Relaxed structures: AlBP2

Biaxial strain was applied to AlBP2 in the (001) plane. Positive strain is tensile. Indices refer to the conventional cell of the ordered crystal (P-4m2). The atoms and the rest of the lattice relaxed, so that the only stress is the imposed one.

AlBP2 (P-4m2), relaxed in r2SCAN (VASP):
{"group": "P-4m2", "cell": {"a": 3.487, "c": 5.21}, "sites": [["Al", "1a", 0, 0, 0], ["B", "1c", 0.5, 0.5, 0.5], ["P", "2g", 0, 0.5, 0.2908]]}

AlBP2 (P-4m2), relaxed in MS2 (VASP):
{"group": "P-4m2", "cell": {"a": 3.478, "c": 5.201}, "sites": [["Al", "1a", 0, 0, 0], ["B", "1c", 0.5, 0.5, 0.5], ["P", "2g", 0, 0.5, 0.2911]]}

AlBP2 (P-4m2), -1% biaxial strain in the (001) plane, relaxed in r2SCAN (VASP):
{"group": "P-4m2", "cell": {"a": 3.452, "c": 5.24}, "sites": [["Al", "1a", 0, 0, 0], ["B", "1c", 0.5, 0.5, 0.5], ["P", "2g", 0, 0.5, 0.2914]]}

AlBP2 (P-4m2), -1% biaxial strain in the (001) plane, relaxed in PBEsol (VASP):
{"group": "P-4m2", "cell": {"a": 3.435, "c": 5.25}, "sites": [["Al", "1a", 0, 0, 0], ["B", "1c", 0.5, 0.5, 0.5], ["P", "2g", 0, 0.5, 0.2938]]}

AlBP2 (P-4m2), -1% biaxial strain in the (001) plane, relaxed in MS2 (VASP):
{"group": "P-4m2", "cell": {"a": 3.443, "c": 5.231}, "sites": [["Al", "1a", 0, 0, 0], ["B", "1c", 0.5, 0.5, 0.5], ["P", "2g", 0, 0.5, 0.2917]]}

AlBP2 (P-4m2), -0.5% biaxial strain in the (001) plane, relaxed in r2SCAN (VASP):
{"group": "P-4m2", "cell": {"a": 3.47, "c": 5.225}, "sites": [["Al", "1a", 0, 0, 0], ["B", "1c", 0.5, 0.5, 0.5], ["P", "2g", 0, 0.5, 0.2911]]}

AlBP2 (P-4m2), -0.5% biaxial strain in the (001) plane, relaxed in PBEsol (VASP):
{"group": "P-4m2", "cell": {"a": 3.453, "c": 5.234}, "sites": [["Al", "1a", 0, 0, 0], ["B", "1c", 0.5, 0.5, 0.5], ["P", "2g", 0, 0.5, 0.2936]]}

AlBP2 (P-4m2), -0.5% biaxial strain in the (001) plane, relaxed in MS2 (VASP):
{"group": "P-4m2", "cell": {"a": 3.461, "c": 5.216}, "sites": [["Al", "1a", 0, 0, 0], ["B", "1c", 0.5, 0.5, 0.5], ["P", "2g", 0, 0.5, 0.2914]]}

AlBP2 (P-4m2), +0.5% biaxial strain in the (001) plane, relaxed in r2SCAN (VASP):
{"group": "P-4m2", "cell": {"a": 3.504, "c": 5.195}, "sites": [["Al", "1a", 0, 0, 0], ["B", "1c", 0.5, 0.5, 0.5], ["P", "2g", 0, 0.5, 0.2904]]}

AlBP2 (P-4m2), +0.5% biaxial strain in the (001) plane, relaxed in PBEsol (VASP):
{"group": "P-4m2", "cell": {"a": 3.487, "c": 5.201}, "sites": [["Al", "1a", 0, 0, 0], ["B", "1c", 0.5, 0.5, 0.5], ["P", "2g", 0, 0.5, 0.293]]}

AlBP2 (P-4m2), +0.5% biaxial strain in the (001) plane, relaxed in MS2 (VASP):
{"group": "P-4m2", "cell": {"a": 3.495, "c": 5.185}, "sites": [["Al", "1a", 0, 0, 0], ["B", "1c", 0.5, 0.5, 0.5], ["P", "2g", 0, 0.5, 0.2908]]}

AlBP2 (P-4m2), +1% biaxial strain in the (001) plane, relaxed in r2SCAN (VASP):
{"group": "P-4m2", "cell": {"a": 3.522, "c": 5.18}, "sites": [["Al", "1a", 0, 0, 0], ["B", "1c", 0.5, 0.5, 0.5], ["P", "2g", 0, 0.5, 0.2901]]}

AlBP2 (P-4m2), +1% biaxial strain in the (001) plane, relaxed in PBEsol (VASP):
{"group": "P-4m2", "cell": {"a": 3.505, "c": 5.185}, "sites": [["Al", "1a", 0, 0, 0], ["B", "1c", 0.5, 0.5, 0.5], ["P", "2g", 0, 0.5, 0.2928]]}

AlBP2 (P-4m2), +1% biaxial strain in the (001) plane, relaxed in MS2 (VASP):
{"group": "P-4m2", "cell": {"a": 3.513, "c": 5.17}, "sites": [["Al", "1a", 0, 0, 0], ["B", "1c", 0.5, 0.5, 0.5], ["P", "2g", 0, 0.5, 0.2905]]}

AlBP2 (P-4m2), +1% biaxial strain in the (001) plane, other dimensions held, relaxed in r2SCAN (VASP):
{"group": "P-4m2", "cell": {"a": 3.522, "c": 5.21}, "sites": [["Al", "1a", 0, 0, 0], ["B", "1c", 0.5, 0.5, 0.5], ["P", "2g", 0, 0.5, 0.2901]]}

AlBP2 (P-4m2), +1% biaxial strain in the (001) plane, other dimensions held, relaxed in PBEsol (VASP):
{"group": "P-4m2", "cell": {"a": 3.505, "c": 5.218}, "sites": [["Al", "1a", 0, 0, 0], ["B", "1c", 0.5, 0.5, 0.5], ["P", "2g", 0, 0.5, 0.2927]]}

AlBP2 (P-4m2), +1% biaxial strain in the (001) plane, other dimensions held, relaxed in MS2 (VASP):
{"group": "P-4m2", "cell": {"a": 3.513, "c": 5.201}, "sites": [["Al", "1a", 0, 0, 0], ["B", "1c", 0.5, 0.5, 0.5], ["P", "2g", 0, 0.5, 0.2905]]}
